Relaxed structures: Y2ZrZn3

In Y2ZrZn3, a fraction x of the Zr atoms was replaced by Hf. Every composition used one cell of 12 atoms with 2 of these sites, and the atoms and the lattice relaxed.

Y2ZrZn3 (C2/m), relaxed in r2SCAN (our DFT code):
{"group": "C2/m", "cell": {"a": 8.512, "b": 4.912, "c": 6.044, "beta": 90.03}, "sites": [["Y", "4i", 0.1667, 0.5, 0.3271], ["Zn", "2c", 0, 0, 0.5], ["Zn", "4i", 0.1667, 0.5, 0.8401], ["Zr", "2a", 0, 0, 0]]}

Y2ZrZn3 (C2/m), relaxed in PBEsol (our DFT code):
{"group": "C2/m", "cell": {"a": 8.407, "b": 4.855, "c": 5.975, "beta": 90.0}, "sites": [["Y", "4i", 0.1667, 0.5, 0.3276], ["Zn", "2c", 0, 0, 0.5], ["Zn", "4i", 0.1666, 0.5, 0.8405], ["Zr", "2a", 0, 0, 0]]}

Y2ZrZn3 (C2/m), relaxed in BEEF-vdW (VASP):
{"group": "C2/m", "cell": {"a": 8.567, "b": 4.944, "c": 6.086, "beta": 90.02}, "sites": [["Y", "4i", 0.1668, 0.5, 0.3257], ["Zn", "2c", 0, 0, 0.5], ["Zn", "4i", 0.1664, 0.5, 0.8379], ["Zr", "2a", 0, 0, 0]]}

Y2ZrZn3 (C2/m), relaxed in r2SCAN+SOC (our DFT code):
{"group": "C2/m", "cell": {"a": 8.511, "b": 4.91, "c": 6.044, "beta": 90.03}, "sites": [["Y", "4i", 0.1667, 0.5, 0.3273], ["Zn", "2c", 0, 0, 0.5], ["Zn", "4i", 0.1666, 0.5, 0.8403], ["Zr", "2a", 0, 0, 0]]}

Y2ZrZn3 (C2/m), relaxed in HSE06 (our DFT code):
{"group": "C2/m", "cell": {"a": 8.555, "b": 4.935, "c": 6.075, "beta": 90.04}, "sites": [["Y", "4i", "1/6", 0.5, 0.3264], ["Zn", "2c", 0, 0, 0.5], ["Zn", "4i", 0.1667, 0.5, 0.8396], ["Zr", "2a", 0, 0, 0]]}

Y2ZrZn3 (C2/m), relaxed in LDA (SIESTA):
{"group": "C2/m", "cell": {"a": 8.278, "b": 4.781, "c": 5.87, "beta": 90.02}, "sites": [["Y", "4i", 0.1667, 0.5, 0.6725], ["Zn", "2c", 0, 0, 0.5], ["Zn", "4i", 0.1666, 0.5, 0.1607], ["Zr", "2a", 0, 0, 0]]}

Y4HfZrZn6 (C2/m), relaxed in PBEsol (our DFT code):
{"group": "C2/m", "cell": {"a": 14.589, "b": 4.846, "c": 8.401, "beta": 125.14}, "sites": [["Hf", "2a", 0, 0, 0], ["Y", "4i", 0.1625, 0, 0.4958], ["Y", "4i", 0.1633, 0.5, 0.9966], ["Zn", "4i", 0.0798, 0.5, 0.2435], ["Zn", "4i", 0.0804, 0, 0.75], ["Zn", "4i", 0.2471, 0, 0.2473], ["Zr", "2d", 0, 0.5, 0.5]]}

Y4HfZrZn6 (C2/m), relaxed in BEEF-vdW (VASP):
{"group": "C2/m", "cell": {"a": 14.853, "b": 4.933, "c": 8.555, "beta": 125.15}, "sites": [["Hf", "2a", 0, 0, 0], ["Y", "4i", 0.1616, 0, 0.4941], ["Y", "4i", 0.1622, 0.5, 0.9961], ["Zn", "4i", 0.081, 0.5, 0.245], ["Zn", "4i", 0.0816, 0, 0.7505], ["Zn", "4i", 0.2478, 0, 0.2477], ["Zr", "2d", 0, 0.5, 0.5]]}

Y4HfZrZn6 (C2/m), relaxed in r2SCAN+SOC (our DFT code):
{"group": "C2/m", "cell": {"a": 14.748, "b": 4.899, "c": 8.498, "beta": 125.16}, "sites": [["Hf", "2a", 0, 0, 0], ["Y", "4i", 0.1621, 0, 0.4951], ["Y", "4i", 0.1629, 0.5, 0.9965], ["Zn", "4i", 0.0798, 0.5, 0.2429], ["Zn", "4i", 0.0806, 0, 0.7508], ["Zn", "4i", 0.2466, 0, 0.2465], ["Zr", "2d", 0, 0.5, 0.5]]}

Y4HfZrZn6 (C2/m), relaxed in HSE06 (our DFT code):
{"group": "C2/m", "cell": {"a": 14.835, "b": 4.928, "c": 8.548, "beta": 125.15}, "sites": [["Hf", "2a", 0, 0, 0], ["Y", "4i", 0.1618, 0, 0.4942], ["Y", "4i", 0.1624, 0.5, 0.9966], ["Zn", "4i", 0.0804, 0.5, 0.245], ["Zn", "4i", 0.0811, 0, 0.7499], ["Zn", "4i", 0.2482, 0, 0.2478], ["Zr", "2d", 0, 0.5, 0.5]]}

Y4HfZrZn6 (C2/m), relaxed in LDA (SIESTA):
{"group": "C2/m", "cell": {"a": 14.328, "b": 4.765, "c": 8.256, "beta": 125.12}, "sites": [["Hf", "2a", 0, 0, 0], ["Y", "4i", 0.1624, 0, 0.8261], ["Y", "4i", 0.1636, 0.5, 0.3331], ["Zn", "4i", 0.0802, 0, 0.406], ["Zn", "4i", 0.0803, 0.5, 0.9207], ["Zn", "4i", 0.2417, 0, 0.2406], ["Zr", "2d", 0, 0.5, 0.5]]}

Y2HfZn3 (C2/m), relaxed in r2SCAN (our DFT code):
{"group": "C2/m", "cell": {"a": 8.48, "b": 4.894, "c": 6.011, "beta": 90.01}, "sites": [["Hf", "2a", 0, 0, 0], ["Y", "4i", 0.1667, 0.5, 0.6775], ["Zn", "2c", 0, 0, 0.5], ["Zn", "4i", 0.1666, 0.5, 0.1618]]}

Y2HfZn3 (C2/m), relaxed in PBEsol (our DFT code):
{"group": "C2/m", "cell": {"a": 8.391, "b": 4.841, "c": 5.949, "beta": 90.02}, "sites": [["Hf", "2a", 0, 0, 0], ["Y", "4i", 0.1667, 0.5, 0.3235], ["Zn", "2c", 0, 0, 0.5], ["Zn", "4i", 0.1666, 0.5, 0.8384]]}

Y2HfZn3 (C2/m), relaxed in HSE06 (our DFT code):
{"group": "C2/m", "cell": {"a": 8.536, "b": 4.925, "c": 6.05, "beta": 90.01}, "sites": [["Hf", "2a", 0, 0, 0], ["Y", "4i", 0.1667, 0.5, 0.6783], ["Zn", "2c", 0, 0, 0.5], ["Zn", "4i", 0.1666, 0.5, 0.1633]]}
